Relaxed structures: AgHg2BS4

In AgHg2BS4, one S atom in 16 (site 3 of 3) was replaced by Cl or Se. All runs used one cell of 32 atoms, in which the atoms and the lattice relaxed.

AgHg2BS4 (Pmn21), relaxed in r2SCAN:
{"group": "Pmn2_1", "cell": {"a": 7.796, "b": 6.619, "c": 6.456}, "sites": [["Ag", "2a", 0, 0.1482, 0.0026], ["B", "2a", 0, 0.811, 0.4968], ["Hg", "4b", 0.2433, 0.2994, 0.4718], ["S", "2a", 0, 0.0818, 0.6109], ["S", "2a", 0, 0.8098, 0.1971], ["S", "4b", 0.2087, 0.6785, 0.5873]]}

AgHg2BS4 (Pmn21), relaxed in PBEsol:
{"group": "Pmn2_1", "cell": {"a": 7.664, "b": 6.586, "c": 6.395}, "sites": [["Ag", "2a", 0, 0.1432, 0.0004], ["B", "2a", 0, 0.8127, 0.4965], ["Hg", "4b", 0.2423, 0.3053, 0.4738], ["S", "2a", 0, 0.0827, 0.6128], ["S", "2a", 0, 0.813, 0.1953], ["S", "4b", 0.2122, 0.6807, 0.5865]]}

Cl substituting for S (site 3 of 3) in AgHg2BS4 (Pmn21), 1 in 16, relaxed in r2SCAN:
32
Lattice="-0.0154 6.6194 6.4806 -0.017 -6.6895 6.5536 7.923 -0.0345 6.4975" pbc="T T T"
S 3.933 0.513 5.837
S 2.219 -2.071 5.941
B 3.921 -1.296 6.513
Hg 1.986 2.033 6.626
Hg 5.977 1.801 6.716
S 4.004 -1.521 8.44
S 3.844 5.356 8.488
S 7.819 -0.608 9.032
Cl 1.345 -4.551 9.158
S 1.662 2.019 9.201
S 6.142 2.026 9.234
Ag 3.948 0.749 9.756
B -0.012 1.208 9.791
B 7.775 1.171 9.795
Hg 1.804 4.561 9.844
Hg 5.959 4.58 9.827
Ag 4.478 -5.967 9.955
Hg 2.056 -1.568 10.069
Hg 6.002 -1.949 10.158
S 7.894 1.114 11.716
S 0.041 1.229 11.742
S 4.115 0.43 12.359
S 5.516 4.45 12.354
S 2.211 -2.126 12.496
S 5.475 -2.306 12.565
Hg 2.345 2.094 12.586
Ag 7.723 -1.084 13.042
Ag 7.748 5.666 12.974
B 3.875 -1.342 13.113
Hg 6.057 2.06 13.235
S 7.875 -0.629 15.56
S 6.341 2.131 15.727

Cl substituting for S (site 3 of 3) in AgHg2BS4 (Pmn21), 1 in 16, relaxed in PBEsol:
32
Lattice="0.0052 6.5724 6.421 -0.0149 -6.6422 6.4936 7.8104 -0.0232 6.4514" pbc="T T T"
S 3.886 0.527 5.774
S 2.189 -2.041 5.888
B 3.884 -1.268 6.46
Hg 1.95 2.027 6.563
S 3.957 -1.498 8.378
S 3.798 5.346 8.431
S 7.725 -0.591 8.946
Cl 1.329 -4.491 9.06
S 1.681 1.979 9.121
S 6.027 2.008 9.158
Ag 3.909 0.707 9.694
B 0.006 1.181 9.698
B 7.675 1.18 9.704
Hg 5.869 4.517 9.749
Hg 1.789 4.489 9.755
Ag 4.459 -5.964 9.89
Hg 5.935 -1.963 10.046
Hg 2.021 -1.548 9.999
S 7.787 1.115 11.623
S 0.043 1.186 11.642
S 4.066 0.443 12.238
S 5.505 4.444 12.264
S 2.193 -2.111 12.402
S 5.468 -2.241 12.469
Hg 2.284 2.086 12.478
Ag 7.678 -1.025 12.938
Ag 7.674 5.654 12.887
B 3.849 -1.318 13.005
Hg 5.848 -4.77 13.143
Hg 5.945 2.057 13.113
S 7.763 -0.633 15.415
S 6.252 2.114 15.592

Cl substituting for S (site 3 of 3) in AgHg2BS4 (Pmn21), 1 in 16, relaxed in HSE06:
32
Lattice="-0.0087 6.6279 6.4633 -0.0209 -6.6769 6.5145 8.017 -0.0177 6.4712" pbc="T T T"
S 2.31 -2.059 5.867
S 3.993 0.535 5.852
B 3.981 -1.287 6.486
Hg 2.01 2.028 6.556
S 4 -1.496 8.428
S 3.961 5.335 8.471
Cl 1.326 -4.573 9.134
S 7.908 -0.62 9.069
S 1.65 2.033 9.133
S 6.242 2.013 9.193
Ag 3.996 0.793 9.708
B -0.009 1.22 9.744
Hg 1.875 4.583 9.743
B 7.869 1.172 9.783
Hg 6.054 4.521 9.81
Ag 4.55 -5.969 9.928
Hg 5.997 -2.012 10.004
Hg 2.049 -1.559 10.052
S 7.968 1.181 11.709
S 0.007 1.27 11.693
S 4.133 0.478 12.324
S 5.599 4.504 12.347
S 5.596 -2.203 12.473
S 2.31 -2.106 12.464
Hg 2.286 2.094 12.484
Ag 7.922 -1.035 13.016
Ag 7.853 5.749 12.988
B 3.97 -1.315 13.056
Hg 6.039 2.081 13.134
Hg 5.969 -4.718 13.163
S 7.97 -0.615 15.545
S 6.425 2.122 15.627

Se substituting for S (site 3 of 3) in AgHg2BS4 (Pmn21), 1 in 16, relaxed in r2SCAN:
32
Lattice="0.0016 6.6357 6.4618 -0.0225 -6.6487 6.4753 7.8147 0.0075 6.456" pbc="T T T"
S 3.908 0.557 5.758
S 2.283 -2.121 5.89
B 3.904 -1.237 6.491
Ag 0.007 5.695 6.453
Hg 1.987 -4.656 6.568
Hg 2.007 2.036 6.632
S 3.901 -1.197 8.425
S 3.916 5.275 8.408
S 7.743 -0.557 8.989
S -0.007 -0.533 8.974
Se 1.695 -4.546 9.149
S 1.6 2.163 9.124
S 6.168 2.16 9.165
Ag 4.03 -5.811 9.708
Ag 3.87 1.054 9.675
B -0.013 1.263 9.705
B 7.734 1.213 9.751
Hg 1.9 -1.971 9.852
Hg 5.845 -2.042 9.874
Hg 1.873 4.711 9.88
Hg 5.96 4.719 9.92
S 7.801 1.223 11.674
S 3.909 0.515 12.207
S 5.514 -2.164 12.361
S 2.248 -2.117 12.358
S 5.539 4.515 12.385
Ag 7.789 -1.034 12.905
B 3.892 -1.275 12.951
Hg 5.791 1.979 13.077
Hg 5.778 -4.661 13.16
S 6.166 2.12 15.567
S 7.776 1.28 18.098

Se substituting for S (site 3 of 3) in AgHg2BS4 (Pmn21), 1 in 16, relaxed in PBEsol:
32
Lattice="0.0029 6.5981 6.4013 -0.0203 -6.6148 6.4186 7.6882 0.0052 6.3994" pbc="T T T"
S 3.848 0.557 5.701
S 2.217 -2.094 5.836
B 3.84 -1.225 6.433
Hg 1.973 -4.581 6.505
Hg 1.975 2.052 6.548
S 3.851 5.294 8.346
S 3.84 -1.204 8.358
S 7.627 -0.563 8.894
S -0.013 -0.542 8.881
S 1.609 2.119 9.04
Se 1.686 -4.527 9.078
S 6.032 2.119 9.08
Ag 3.966 -5.785 9.647
Ag 3.81 0.977 9.6
B -0.01 1.239 9.619
B 7.61 1.195 9.663
Hg 5.774 -2.053 9.784
Hg 1.857 -1.974 9.772
Hg 1.84 4.616 9.764
Hg 5.861 4.625 9.8
S 7.669 1.198 11.58
S 3.849 0.521 12.083
S 2.19 -2.093 12.262
S 5.454 -2.137 12.261
S 5.474 4.498 12.269
B 3.832 -1.253 12.84
Ag 7.667 -0.992 12.805
Ag 7.683 5.69 12.805
Hg 5.696 -4.604 13.017
Hg 5.689 2.011 12.959
S 6.05 2.097 15.439
S 7.666 1.238 17.948

Se substituting for S (site 3 of 3) in AgHg2BS4 (Pmn21), 1 in 16, relaxed in HSE06:
32
Lattice="0.0014 6.627 6.4402 -0.0221 -6.6383 6.452 7.8687 0.0078 6.4338" pbc="T T T"
S 2.308 -2.093 5.848
S 3.937 0.571 5.781
Hg 2.012 -4.59 6.519
B 3.932 -1.236 6.469
Ag 0.001 5.69 6.46
Hg 2.013 2.054 6.57
S 3.926 -1.251 8.402
S 3.943 5.305 8.399
S 7.812 -0.579 9.004
Se 1.678 -4.543 9.105
S 1.604 2.121 9.078
S 6.212 2.114 9.107
Ag 4.041 -5.745 9.699
Ag 3.897 0.99 9.665
B 7.792 1.207 9.721
Hg 5.895 -2.054 9.821
Hg 1.906 -1.986 9.808
Hg 1.906 4.629 9.793
Hg 5.974 4.623 9.828
S 7.845 1.253 11.644
S 3.936 0.54 12.207
S 2.284 -2.098 12.317
S 5.544 -2.13 12.317
S 5.564 4.526 12.32
B 3.92 -1.261 12.919
Ag 7.855 -0.992 12.894
Hg 5.829 2.027 13.014
Hg 5.835 -4.612 13.055
S 7.847 -0.548 15.43
S 6.228 2.111 15.513
B 7.852 1.26 16.118
S 7.845 1.289 18.053
